Crystal record: CaMg2NSb (P4/mmm)

The starting structure is a calculated one from the Alexandria database (agm001666624).

Method
Structure relaxed by r2SCAN in the program VASP. Also run on that structure: the hybrid HSE06 (VASP). Relaxed separately: PBEsol (VASP) and the machine-learned potential PET-OMAD-S.

Computing times, on virtual CPUs of a shared Intel Xeon server
Method | k-points | One run
r2SCAN (VASP) | 5×5×5 | not given
PBEsol (VASP) | 5×5×5 | not given
r2SCAN+D3(BJ) (GPAW) | 5×5×5 | 1.7 min on 2 CPUs
mTASK (VASP) | 5×5×5 | not given
MN15 (VASP) | 3×3×3 | not given
HSE06 (VASP) | 3×3×3 | not given
PET-OMAD-S | n/a | under 1 s on 1 CPU
One run is the wall time to compute the 5-atom cell from scratch, at fixed geometry with those k-points, plus any analysis of its bands, orbitals and charges, which differs between methods.

Spin-orbit coupling is left out of the properties listed below, though the crystal holds Sb. Optical values are for the mean permittivity over polarisations, from direct transitions, broadened by 0.1 eV or more, and lack excitons, local fields and phonons. They have a k-mesh of their own (14×14×14), which can leave them a few per cent off. For HSE06 they come from its own bands, often on a coarser mesh. The onset of absorption is not the band gap. In tests on known crystals, it was typically 23% too low in PBEsol and 8% too low in r2SCAN, but 9% too high with the hybrid HSE06.

Structure
{"space_group": "P4/mmm (No. 123)", "abc_angstrom": [4.389, 4.389, 4.828], "angles": [90, 90, 90], "sites": [["N", "1b", 0, 0, 0.5], ["Mg", "2e", 0, 0.5, 0.5], ["Ca", "1a", 0, 0, 0], ["Sb", "1c", 0.5, 0.5, 0]]}

Ca has 2 N at 2.41 and 4 Sb at 3.10 Å.

Properties
Property | r2SCAN | HSE06 | PBEsol | PET-OMAD-S
Band gap (eV) | 0.46 | 0.68 | 0.05 | n/a
Formation energy (eV/atom) | −0.918 | n/a | −0.838 | −0.844
Volume per atom (Å³) | 18.60 | n/a | 18.33 | 18.26
Onset of strong absorption (10 per μm), in eV | 1.50 | 2.00 | 1.16 | n/a
Reflectance at 589 nm (%) | 32.0 | 31.3 | 37.8 | n/a
Refractive index at 589 nm | 3.46 | 3.45 | 3.99 | n/a

In r2SCAN the gap is direct; the valence edge is mainly Sb p; the conduction edge is mainly Ca d and Mg s. MN15 typically makes a semiconductor's gap 1.1 eV too wide. The hybrid MN15 in the program VASP disagrees on the band gap, giving 2.28 eV. mTASK in the program VASP disagrees on the band gap, giving 1.25 eV.

Stability
At 0 K, PBEsol finds no imaginary vibration at the zone centre.